Relaxed structures: SnO

One point defect at a time was put into strained SnO: O vacancy; Sn vacancy; Li interstitial. The perfect cell has 32 atoms. Its lattice was held, and the atoms relaxed.

SnO (P4/nmm), under -0.75% of biaxial strain in the (001) plane, relaxed in PBE+D3(BJ):
{"group": "P4/nmm", "origin": 2, "cell": {"a": 3.808, "c": 4.783}, "sites": [["O", "2a", 0.25, 0.75, 0], ["Sn", "2c", 0.25, 0.25, 0.7557]]}

A neutral O vacancy in SnO (P4/nmm), under -0.75% of biaxial strain in the (001) plane, 32-atom cell, relaxed in PBE+D3(BJ):
{"group": "I-42m", "cell": {"a": 10.771, "c": 9.565}, "sites": [["O", "2b", 0, 0, 0.5], ["O", "4c", 0, 0.5, 0], ["O", "8f", 0, 0.2497, 0], ["O", "8g", 0, 0.25, 0.5], ["O", "8i", 0.2491, 0.2491, 0.0022], ["Sn", "8i", 0.1215, 0.1215, 0.1217], ["Sn", "8i", 0.1257, 0.1257, 0.6222], ["Sn", "16j", 0.125, 0.3735, 0.3776]]}

A neutral Sn vacancy in SnO (P4/nmm), under -0.75% of biaxial strain in the (001) plane, 32-atom cell, relaxed in PBE+D3(BJ):
{"group": "I4mm", "cell": {"a": 10.771, "c": 9.565}, "sites": [["O", "8c", 0.1255, 0.1255, 0.6289], ["O", "8c", 0.1351, 0.1351, 0.1351], ["O", "16e", 0.1221, 0.3772, 0.6203], ["Sn", "2a", 0, 0, 0.5087], ["Sn", "4b", 0, 0.5, 0.4997], ["Sn", "8c", 0.2473, 0.2473, 0.0058], ["Sn", "8d", 0, 0.243, 0.2413], ["Sn", "8d", 0, 0.256, 0.7455]]}

A neutral Li interstitial in SnO (P4/nmm), under -0.75% of biaxial strain in the (001) plane, 32-atom cell, relaxed in PBE+D3(BJ):
{"group": "I4mm", "cell": {"a": 10.771, "c": 9.565}, "sites": [["Li", "2a", 0, 0, 0.7622], ["O", "8c", 0.1215, 0.1215, 0.8712], ["O", "8c", 0.1251, 0.1251, 0.3723], ["O", "16e", 0.1244, 0.375, 0.3753], ["Sn", "2a", 0, 0, 0.0209], ["Sn", "2a", 0, 0, 0.4863], ["Sn", "4b", 0, 0.5, 0.0012], ["Sn", "8c", 0.2484, 0.2484, 0.9974], ["Sn", "8d", 0, 0.2511, 0.2501], ["Sn", "8d", 0, 0.2585, 0.7502]]}
